Orthorhombic EuLi2Ag3 from first principles

This crystal was derived from EuAu5 (P6/mmm) by replacing 60% of the Au by Ag in an ordered pattern, then replacing Au by Li.

PBEsol: plane-wave DFT (VASP), gave the structure
SevenNet-0: machine-learned potential, relaxed for itself

Computing times, on virtual CPUs of a shared server
Method | k-points | One run
PBEsol (VASP) | 8×8×8 | 4.8 min on 8 CPUs
SevenNet-0 | n/a | under 1 s on 1 CPU
One run is the wall time to compute the 6-atom cell from scratch, at fixed geometry with those k-points, plus any analysis of its bands, orbitals and charges, which differs between methods.

The density of states is a broadened average over interpolated bands, and can be 20% or more from the value at the Fermi level itself. The orbitals' densities at the program's own Fermi level add up to more than the PBEsol density of states. Two such values in three are over 10% too low, and some by half. PBEsol: Without U the 4f levels lie too near the Fermi level. The spins were started parallel, and another order may lie lower.

The crystal is orthorhombic (Cmmm). Its primitive cell in fractional coordinates:
a, b, c = 5.573, 5.28, 4.507 Å; α, β, γ = 90°, 90°, 118.28°
Eu 0 0 0
Ag 0.3521 0.676 0
Ag 0.6479 0.324 0
Ag 0 0.5 0.5
Li 0.5 0 0.5
Li 0.5 0.5 0.5

At 0 K, SevenNet-0 finds no imaginary vibration in a supercell of 48 atoms.

Property | PBEsol | SevenNet-0
Formation energy (eV/atom) | −0.228 | −0.260
Spin moment per atom (μB) | 1.20 | n/a
Volume per atom (Å³) | 19.47 | 21.08
Bulk modulus (GPa) | n/a | 44
Density of states at E_F (states/eV per atom) | 0.86 | n/a

It has no band gap in PBEsol, and the states at the Fermi level are mainly Eu f.